Relaxed structures: Ta3TiRh4Cu16

Hydrostatic pressure was applied to Ta3TiRh4Cu16. The atoms and the lattice relaxed at each pressure.

Ta3TiRh4Cu16 (P-43m), relaxed in PBEsol (GPAW):
{"group": "P-43m", "cell": {"a": 6.699}, "sites": [["Cu", "4e", 0.375, 0.375, 0.625], ["Cu", "12i", 0.1242, 0.1242, 0.6255], ["Rh", "4e", 0.2531, 0.2531, 0.2531], ["Ta", "3c", 0, 0.5, 0.5], ["Ti", "1a", 0, 0, 0]]}

Ta3TiRh4Cu16 (P-43m), at 2 GPa, relaxed in r2SCAN (VASP):
{"group": "P-43m", "cell": {"a": 6.689}, "sites": [["Cu", "4e", 0.375, 0.375, 0.625], ["Cu", "12i", 0.1241, 0.1241, 0.6256], ["Rh", "4e", 0.253, 0.253, 0.253], ["Ta", "3c", 0, 0.5, 0.5], ["Ti", "1a", 0, 0, 0]]}

Ta3TiRh4Cu16 (P-43m), at 2 GPa, relaxed in PBEsol (GPAW):
{"group": "P-43m", "cell": {"a": 6.679}, "sites": [["Cu", "4e", 0.375, 0.375, 0.625], ["Cu", "12i", 0.1242, 0.1242, 0.6256], ["Rh", "4e", 0.253, 0.253, 0.253], ["Ta", "3c", 0, 0.5, 0.5], ["Ti", "1a", 0, 0, 0]]}

Ta3TiRh4Cu16 (P-43m), at 4 GPa, relaxed in r2SCAN (VASP):
{"group": "P-43m", "cell": {"a": 6.669}, "sites": [["Cu", "4e", 0.375, 0.375, 0.625], ["Cu", "12i", 0.1241, 0.1241, 0.6257], ["Rh", "4e", 0.2529, 0.2529, 0.2529], ["Ta", "3c", 0, 0.5, 0.5], ["Ti", "1a", 0, 0, 0]]}

Ta3TiRh4Cu16 (P-43m), at 4 GPa, relaxed in PBEsol (GPAW):
{"group": "P-43m", "cell": {"a": 6.659}, "sites": [["Cu", "4e", 0.375, 0.375, 0.625], ["Cu", "12i", 0.1242, 0.1242, 0.6256], ["Rh", "4e", 0.2528, 0.2528, 0.2528], ["Ta", "3c", 0, 0.5, 0.5], ["Ti", "1a", 0, 0, 0]]}

Ta3TiRh4Cu16 (P-43m), at 6 GPa, relaxed in r2SCAN (VASP):
{"group": "P-43m", "cell": {"a": 6.65}, "sites": [["Cu", "4e", 0.375, 0.375, 0.625], ["Cu", "12i", 0.124, 0.124, 0.6257], ["Rh", "4e", 0.2527, 0.2527, 0.2527], ["Ta", "3c", 0, 0.5, 0.5], ["Ti", "1a", 0, 0, 0]]}

Ta3TiRh4Cu16 (P-43m), at 6 GPa, relaxed in PBEsol (GPAW):
{"group": "P-43m", "cell": {"a": 6.639}, "sites": [["Cu", "4e", 0.375, 0.375, 0.625], ["Cu", "12i", 0.1241, 0.1241, 0.6257], ["Rh", "4e", 0.2527, 0.2527, 0.2527], ["Ta", "3c", 0, 0.5, 0.5], ["Ti", "1a", 0, 0, 0]]}

Ta3TiRh4Cu16 (P-43m), at 8 GPa, relaxed in r2SCAN (VASP):
{"group": "P-43m", "cell": {"a": 6.631}, "sites": [["Cu", "4e", 0.375, 0.375, 0.625], ["Cu", "12i", 0.124, 0.124, 0.6258], ["Rh", "4e", 0.2526, 0.2526, 0.2526], ["Ta", "3c", 0, 0.5, 0.5], ["Ti", "1a", 0, 0, 0]]}

Ta3TiRh4Cu16 (P-43m), at 8 GPa, relaxed in PBEsol (GPAW):
{"group": "P-43m", "cell": {"a": 6.621}, "sites": [["Cu", "4e", 0.375, 0.375, 0.625], ["Cu", "12i", 0.1241, 0.1241, 0.6257], ["Rh", "4e", 0.2525, 0.2525, 0.2525], ["Ta", "3c", 0, 0.5, 0.5], ["Ti", "1a", 0, 0, 0]]}
